Orthorhombic Sn2Mo2CGe3 from first principles

Sn2Mo2CGe3 was built from Sn2Si2CGe3 (Pmm2; itself made from SiGe by substitution) by replacing Si by Mo.

The geometry is from PBEsol (420 eV cutoff) under symmetry constraints. Values from the hybrid HSE06, the machine-learned potential PET-OMat-S and r2SCAN follow a separate relaxation.

Computing times, on virtual CPUs of a shared AMD EPYC server
Method | k-points | One run
PBEsol | 10×10×4 | 98 s on 1 CPU
r2SCAN | 10×10×4 | 88 s on 1 CPU
HSE06 | 8×8×3 | 81 s on 4 CPUs
PET-OMat-S | n/a | under 1 s on 1 CPU
PBEsol+DMFT (w2dynamics) | 12×10×2 | not given
One run is the wall time to compute the 8-atom cell from scratch, at fixed geometry with those k-points, plus any analysis of its bands, orbitals and charges, which differs between methods. DMFT's k-points and times are for primitive cells, which can have fewer atoms, and one run covers its bands and all the iterations of its loop.

The cell's proportions changed by 71% as it relaxed. A machine-learned potential finds that this structure, once disturbed, distorts and gains at least 286 meV per atom. The formation energy's elemental references include diamond-cubic C. HSE06 tends to make a metal's bands too wide and its moments too large, so a GGA is often nearer to measurement. The density of states is a broadened average over interpolated bands, and can be 20% or more from the value at the Fermi level itself.

Property | PBEsol | HSE06 | PET-OMat-S | r2SCAN
Formation energy (eV/atom) | 0.647 | 0.756 | 0.626 | 0.696
Volume per atom (Å³) | 20.03 | 20.47 | 21.12 | 20.89
Density of states at E_F (states/eV per atom) | 0.69 | 0.38 | n/a | 0.57
Highest phonon at Γ (cm⁻¹) | 607 | n/a | 611 | 605

It has no band gap in PBEsol, and the states at the Fermi level are mainly Mo d. It has none in HSE06 either. Dynamical mean-field theory (PBEsol+DMFT in w2dynamics; U = 3.2 eV and J = 0.53 eV on Mo d) describes the paramagnet at 600 K. Such results depend on U and J. The paramagnet is a Fermi liquid. It has a mass enhancement of 1.2 and no large unscreened d moment.

At 0 K, PBEsol finds it unstable, with imaginary vibration at the zone centre (down to 92i cm⁻¹). In PBEsol it is unstable against its elements.

The crystal is orthorhombic (Pmm2). Its primitive cell in extended XYZ format, in Å:
8
Lattice="3.0665 0 0 0 3.4982 0 0 0 14.9382" pbc="T T T"
C 1.533 0 12.834
Mo 1.533 1.749 11.918
Mo 1.533 1.749 3.561
Ge 0 1.749 9.915
Ge 1.533 0 5.299
Ge 0 1.749 1.567
Sn 0 0 14.375
Sn 0 0 7.753